Relaxed structures: In3Se2S2

Films of In3Se2S2 with (010) faces were cut to different thicknesses. Each has the bulk's composition, and bare surfaces. Indices refer to the conventional cell of the ordered crystal (C2/m). The in-plane lattice was held at the bulk's, and all atoms relaxed.

In3Se2S2 (C2/m), relaxed in r2SCAN+D3(BJ)-ATM:
{"group": "C2/m", "cell": {"a": 12.821, "b": 3.87, "c": 6.725, "beta": 98.08}, "sites": [["In", "2a", 0, 0, 0], ["In", "4i", 0.243, 0.5, 0.2509], ["S", "4i", 0.131, 0.5, 0.8873], ["Se", "4i", 0.1228, 0, 0.3811]]}

The (010) surface of In3Se2S2 (C2/m), 3.9 Å film, relaxed in r2SCAN:
14
Lattice="6.7706 -0.0195 0 -1.813 12.786 0 0 0 14.9297" pbc="T T F"
S 6.389 1.966 6.085
S -1.431 10.8 6.085
Se 3.228 4.775 6.29
Se 1.729 7.991 6.29
In -0.906 6.393 7.253
In 1.29 3.431 7.425
In 3.668 9.336 7.425
In 4.574 2.943 7.505
In 0.383 9.824 7.505
In 0 0 7.676
Se 2.636 1.598 8.639
Se 2.322 11.168 8.639
S -0.525 4.407 8.845
S 5.482 8.359 8.845

The (010) surface of In3Se2S2 (C2/m), 3.9 Å film, relaxed in PBEsol:
14
Lattice="6.6936 0 0 -1.756 12.6489 0 0 0 14.9297" pbc="T T F"
S 6.336 2.027 6.009
S -1.398 10.622 6.009
Se 3.229 4.826 6.382
Se 1.709 7.823 6.382
In 1.278 3.419 7.429
In -0.878 6.324 7.376
In 3.66 9.23 7.429
In 4.538 2.906 7.501
In 0.4 9.743 7.501
In 0 0 7.553
Se 2.587 1.498 8.547
Se 2.351 11.151 8.547
S -0.52 4.298 8.921
S 5.458 8.351 8.921

The (010) surface of In3Se2S2 (C2/m), 3.9 Å film, relaxed in r2SCAN+D3(BJ)-ATM:
14
Lattice="6.725 -0.0096 0 -1.7825 12.6966 0 0 0 14.9297" pbc="T T F"
S 6.355 1.965 6.068
S -1.412 10.722 6.068
Se 3.223 4.761 6.289
Se 1.72 7.926 6.289
In -0.891 6.348 7.257
In 1.284 3.42 7.42
In 3.659 9.267 7.42
In 4.55 2.919 7.509
In 0.393 9.768 7.509
In 0 0 7.673
Se 2.611 1.578 8.641
Se 2.331 11.109 8.641
S -0.521 4.374 8.861
S 5.463 8.313 8.861

The (010) surface of In3Se2S2 (C2/m), 5.8 Å film, relaxed in r2SCAN:
21
Lattice="6.7706 -0.0195 0 -1.813 12.786 0 0 0 16.8593" pbc="T T F"
Se 3.519 4.362 6.261
Se 1.438 8.405 6.261
In -0.906 6.393 6.374
S 6.087 1.745 6.585
S -1.13 11.021 6.585
In 1.385 3.085 6.793
In 3.572 9.681 6.793
In 0 0 8.43
Se 2.543 1.359 8.43
In 4.762 3.179 8.43
S 0.093 4.837 8.43
S 4.864 7.93 8.43
In 0.196 9.587 8.43
Se 2.415 11.408 8.43
In 1.385 3.085 10.067
In 3.572 9.681 10.067
S 6.087 1.745 10.274
S -1.13 11.021 10.274
In -0.906 6.393 10.486
Se 3.519 4.362 10.598
Se 1.438 8.405 10.598

The (010) surface of In3Se2S2 (C2/m), 5.8 Å film, relaxed in PBEsol:
21
Lattice="6.6936 0 0 -1.756 12.6489 0 0 0 16.8593" pbc="T T F"
Se 3.559 4.333 6.241
Se 1.379 8.316 6.241
In -0.878 6.324 6.388
S 6.04 1.751 6.584
S -1.102 10.898 6.584
In 1.416 3.067 6.805
In 3.521 9.582 6.805
In 0 0 8.43
Se 2.571 1.335 8.43
In 4.761 3.185 8.43
S 0.161 4.809 8.43
S 4.777 7.84 8.43
In 0.177 9.464 8.43
Se 2.367 11.314 8.43
In 1.416 3.067 10.054
In 3.521 9.582 10.054
S 6.04 1.751 10.275
S -1.102 10.898 10.275
In -0.878 6.324 10.472
Se 3.559 4.333 10.619
Se 1.379 8.316 10.619

The (010) surface of In3Se2S2 (C2/m), 5.8 Å film, relaxed in r2SCAN+D3(BJ)-ATM:
21
Lattice="6.725 -0.0096 0 -1.7825 12.6966 0 0 0 16.8593" pbc="T T F"
Se 3.491 4.379 6.268
Se 1.452 8.308 6.268
In -0.891 6.348 6.364
S 6.033 1.743 6.584
S -1.09 10.944 6.584
In 1.375 3.071 6.789
In 3.568 9.616 6.789
In 0 0 8.43
Se 2.535 1.356 8.43
In 4.726 3.188 8.43
S 0.106 4.821 8.43
S 4.836 7.866 8.43
In 0.217 9.499 8.43
Se 2.408 11.331 8.43
In 1.375 3.071 10.07
In 3.568 9.616 10.07
S 6.033 1.743 10.275
S -1.09 10.944 10.275
In -0.891 6.348 10.495
Se 3.491 4.379 10.592
Se 1.452 8.308 10.592

The (010) surface of In3Se2S2 (C2/m), 7.7 Å film, relaxed in r2SCAN:
28
Lattice="6.7706 -0.0195 0 -1.813 12.786 0 0 0 18.789" pbc="T T F"
In -0.906 6.393 5.236
Se 3.01 3.598 5.528
Se 1.948 9.169 5.528
S 5.89 1.444 7.119
In 1.21 2.851 7.149
In 3.748 9.916 7.149
S -0.932 11.322 7.119
In 4.577 3.531 7.544
S -0.082 4.993 7.53
S 5.04 7.774 7.53
In 0.38 9.236 7.544
In 0 0 9.093
Se 2.269 1.547 9.183
Se 2.688 11.219 9.183
Se 3.595 4.826 9.606
Se 1.363 7.94 9.606
In -0.906 6.393 9.696
In 1.287 2.843 11.245
In 3.671 9.924 11.245
S 5.946 1.381 11.259
S -0.989 11.386 11.259
In 4.654 3.523 11.64
In 0.303 9.244 11.64
S -0.026 4.929 11.67
S 4.983 7.837 11.67
Se 2.855 2.776 13.261
Se 2.103 9.991 13.261
In 0 0 13.553

The (010) surface of In3Se2S2 (C2/m), 7.7 Å film, relaxed in PBEsol:
28
Lattice="6.6936 0 0 -1.756 12.6489 0 0 0 18.789" pbc="T T F"
In -0.878 6.324 5.28
Se 3.006 3.606 5.526
Se 1.931 9.043 5.526
S 5.836 1.447 7.091
S -0.898 11.202 7.091
In 1.228 2.831 7.158
In 3.709 9.818 7.158
In 4.537 3.529 7.568
S -0.051 4.964 7.568
S 4.988 7.685 7.568
In 0.4 9.119 7.568
In 0 0 9.057
Se 2.295 1.518 9.171
Se 2.643 11.13 9.171
Se 3.521 4.806 9.618
Se 1.417 7.843 9.618
In -0.878 6.324 9.732
S 5.866 1.36 11.221
In 1.278 2.795 11.221
In 3.659 9.854 11.221
S -0.929 11.289 11.221
In 4.587 3.493 11.631
In 0.35 9.155 11.631
S -0.02 4.877 11.698
S 4.958 7.772 11.698
Se 2.809 2.719 13.263
Se 2.128 9.93 13.263
In 0 0 13.509

The (010) surface of In3Se2S2 (C2/m), 7.7 Å film, relaxed in r2SCAN+D3(BJ)-ATM:
28
Lattice="6.725 -0.0096 0 -1.7825 12.6966 0 0 0 18.789" pbc="T T F"
In -0.891 6.348 5.27
Se 3.001 3.628 5.535
Se 1.941 9.059 5.535
S 5.842 1.444 7.098
In 1.213 2.828 7.14
In 3.73 9.859 7.14
S -0.899 11.243 7.098
In 4.542 3.526 7.572
S -0.063 4.962 7.574
S 5.006 7.725 7.574
In 0.4 9.16 7.572
In 0 0 9.063
Se 2.285 1.522 9.16
Se 2.658 11.165 9.16
Se 3.549 4.817 9.629
Se 1.394 7.87 9.629
In -0.891 6.348 9.726
S 5.897 1.377 11.215
In 1.292 2.812 11.217
In 3.651 9.875 11.217
S -0.954 11.31 11.215
In 4.621 3.511 11.649
In 0.321 9.176 11.649
S -0.008 4.895 11.691
S 4.951 7.792 11.691
Se 2.832 2.71 13.254
Se 2.11 9.977 13.254
In 0 0 13.519

The (010) surface of In3Se2S2 (C2/m), 9.6 Å film, relaxed in r2SCAN:
35
Lattice="6.7706 -0.0195 0 -1.813 12.786 0 0 0 20.7187" pbc="T T F"
Se 3.331 4.424 6.084
Se 1.627 8.342 6.084
In -0.906 6.393 6.227
S 5.983 1.696 6.615
S -1.026 11.07 6.615
In 1.297 3.089 6.835
In 3.661 9.677 6.835
In 4.594 3.289 8.135
In 0.364 9.477 8.135
In 0 0 8.398
S 0.023 4.728 8.434
S 4.934 8.039 8.434
Se 2.46 1.447 8.493
Se 2.497 11.32 8.493
S 5.936 1.576 10.359
In 1.281 3.05 10.359
Se 3.593 4.587 10.359
In -0.906 6.393 10.359
Se 1.365 8.18 10.359
In 3.676 9.716 10.359
S -0.978 11.19 10.359
Se 2.46 1.447 12.225
Se 2.497 11.32 12.225
In 0 0 12.321
S 0.023 4.728 12.285
S 4.934 8.039 12.285
In 4.594 3.289 12.584
In 0.364 9.477 12.584
In 1.297 3.089 13.883
In 3.661 9.677 13.883
S 5.983 1.696 14.103
S -1.026 11.07 14.103
In -0.906 6.393 14.491
Se 3.331 4.424 14.634
Se 1.627 8.342 14.634

The (010) surface of In3Se2S2 (C2/m), 9.6 Å film, relaxed in PBEsol:
35
Lattice="6.6936 0 0 -1.756 12.6489 0 0 0 20.7187" pbc="T T F"
Se 3.369 4.431 6.123
Se 1.569 8.218 6.123
In -0.878 6.324 6.305
S 5.942 1.713 6.617
S -1.004 10.936 6.617
In 1.341 3.064 6.853
In 3.597 9.584 6.853
In 4.595 3.274 8.185
In 0.343 9.375 8.185
In 0 0 8.396
Se 2.472 1.408 8.516
S 0.084 4.699 8.466
S 4.854 7.95 8.466
Se 2.466 11.241 8.516
S 5.84 1.595 10.359
In 1.277 3.014 10.359
Se 3.567 4.58 10.359
In -0.878 6.324 10.359
Se 1.371 8.069 10.359
In 3.66 9.635 10.359
S -0.902 11.054 10.359
Se 2.472 1.408 12.203
Se 2.466 11.241 12.203
In 0 0 12.323
S 0.084 4.699 12.252
S 4.854 7.95 12.252
In 4.595 3.274 12.534
In 0.343 9.375 12.534
In 1.341 3.064 13.865
In 3.597 9.584 13.865
S 5.942 1.713 14.101
S -1.004 10.936 14.101
In -0.878 6.324 14.414
Se 3.369 4.431 14.596
Se 1.569 8.218 14.596

The (010) surface of In3Se2S2 (C2/m), 9.6 Å film, relaxed in r2SCAN+D3(BJ)-ATM:
35
Lattice="6.725 -0.0096 0 -1.7825 12.6966 0 0 0 20.7187" pbc="T T F"
Se 3.314 4.423 6.099
Se 1.629 8.264 6.099
In -0.891 6.348 6.227
S 5.932 1.692 6.621
S -0.99 10.995 6.621
In 1.294 3.064 6.834
In 3.649 9.623 6.834
In 4.565 3.286 8.156
In 0.378 9.401 8.156
In 0 0 8.404
S 0.04 4.707 8.443
S 4.903 7.98 8.443
Se 2.452 1.435 8.506
Se 2.491 11.252 8.506
S 5.877 1.582 10.359
In 1.268 3.043 10.359
Se 3.559 4.595 10.359
In -0.891 6.348 10.359
Se 1.383 8.092 10.359
In 3.675 9.644 10.359
S -0.934 11.105 10.359
Se 2.452 1.435 12.213
Se 2.491 11.252 12.213
In 0 0 12.315
S 0.04 4.707 12.276
S 4.903 7.98 12.276
In 4.565 3.286 12.563
In 0.378 9.401 12.563
In 1.294 3.064 13.884
In 3.649 9.623 13.884
S 5.932 1.692 14.098
S -0.99 10.995 14.098
In -0.891 6.348 14.492
Se 3.314 4.423 14.619
Se 1.629 8.264 14.619
